Relaxed structures: Li2TaNbO6

In Li2TaNbO6, every Nb atom was replaced by V or Sb. Each began in the structure of Li2TaNbO6, and the atoms and the lattice relaxed within its symmetry.

Li2TaVO6 (C2/m), unstable to distortion according to a learned potential, relaxed in LDA (VASP):
{"group": "C2/m", "cell": {"a": 4.85, "b": 9.241, "c": 9.696, "beta": 102.82}, "sites": [["Li", "8j", 0.0119, 0.3468, 0.2447], ["O", "4i", 0.1984, 0, 0.0975], ["O", "4i", 0.2135, 0, 0.6121], ["O", "8j", 0.2244, 0.2086, 0.8851], ["O", "8j", 0.2414, 0.3022, 0.6223], ["Ta", "4h", 0, 0.1578, 0.5], ["V", "4g", 0, 0.1535, 0]]}

Li2TaVO6 (C2/m), held on the lattice of Li2TaNbO6, relaxed in LDA (VASP):
{"group": "C2/m", "cell": {"a": 4.991, "b": 9.523, "c": 9.863, "beta": 103.3}, "sites": [["Li", "8j", 0.0322, 0.3426, 0.2468], ["O", "4i", 0.2013, 0, 0.6095], ["O", "4i", 0.2036, 0, 0.0888], ["O", "8j", 0.1803, 0.2163, 0.8831], ["O", "8j", 0.2491, 0.2958, 0.6199], ["Ta", "4h", 0, 0.1582, 0.5], ["V", "4g", 0, 0.1479, 0]]}
